Relaxed structures: MnNi6Ga

In MnNi6Ga, a fraction x of the Ga atoms was replaced by In. Every composition used one cell of 16 atoms with 2 of these sites, and the atoms and the lattice relaxed.

MnNi6Ga (P4/mmm), spin-polarized, relaxed in r2SCAN (VASP):
{"group": "P4/mmm", "cell": {"a": 3.563, "c": 7.02}, "sites": [["Ga", "1b", 0, 0, 0.5], ["Mn", "1a", 0, 0, 0], ["Ni", "1c", 0.5, 0.5, 0], ["Ni", "1d", 0.5, 0.5, 0.5], ["Ni", "4i", 0, 0.5, 0.2514]]}

Mn2Ni12InGa (I4/mmm), spin-polarized, relaxed in PBEsol (VASP):
{"group": "I4/mmm", "cell": {"a": 5.052, "c": 14.09}, "sites": [["Ga", "2b", 0, 0, 0.5], ["In", "2a", 0, 0, 0], ["Mn", "4e", 0, 0, 0.2469], ["Ni", "4c", 0, 0.5, 0], ["Ni", "4d", 0, 0.5, 0.25], ["Ni", "16m", 0.2443, 0.2443, 0.3705]]}

MnNi6In (P4/mmm), spin-polarized, relaxed in r2SCAN (VASP):
{"group": "P4/mmm", "cell": {"a": 3.642, "c": 7.207}, "sites": [["In", "1b", 0, 0, 0.5], ["Mn", "1a", 0, 0, 0], ["Ni", "1c", 0.5, 0.5, 0], ["Ni", "1d", 0.5, 0.5, 0.5], ["Ni", "4i", 0, 0.5, 0.237]]}
